Relaxed structures: LuNi2B2C

In LuNi2B2C, one B atom in 10 was replaced by O or S. All runs used one cell of 30 atoms, in which the atoms and the lattice relaxed.

O substituting for B in LuNi2B2C (I4/mmm), 1 in 10, relaxed in PBEsol (VASP):
{"group": "I4", "cell": {"a": 7.678, "c": 10.566}, "sites": [["B", "2a", 0, 0, 0.8495], ["B", "8c", 0.1008, 0.2995, 0.3394], ["B", "8c", 0.1031, 0.3022, 0.0556], ["C", "2a", 0, 0, 0.7117], ["C", "8c", 0.1051, 0.3038, 0.1973], ["Lu", "2a", 0, 0, 0.1944], ["Lu", "8c", 0.102, 0.3036, 0.7055], ["Ni", "4b", 0, 0.5, 0.4496], ["Ni", "8c", 0.0993, 0.7974, 0.9533], ["Ni", "8c", 0.1007, 0.7969, 0.439], ["O", "2a", 0, 0, 0.5847]]}

S substituting for B in LuNi2B2C (I4/mmm), 1 in 10, relaxed in PBEsol (VASP):
{"group": "I4", "cell": {"a": 7.708, "c": 10.627}, "sites": [["B", "2a", 0, 0, 0.8596], ["B", "8c", 0.0987, 0.3028, 0.0564], ["B", "8c", 0.101, 0.2998, 0.337], ["C", "2a", 0, 0, 0.7201], ["C", "8c", 0.1045, 0.3028, 0.1967], ["Lu", "2a", 0, 0, 0.1929], ["Lu", "8c", 0.1014, 0.303, 0.7057], ["Ni", "4b", 0, 0.5, 0.4471], ["Ni", "8c", 0.1002, 0.7957, 0.4429], ["Ni", "8c", 0.1015, 0.7964, 0.9541], ["S", "2a", 0, 0, 0.5621]]}
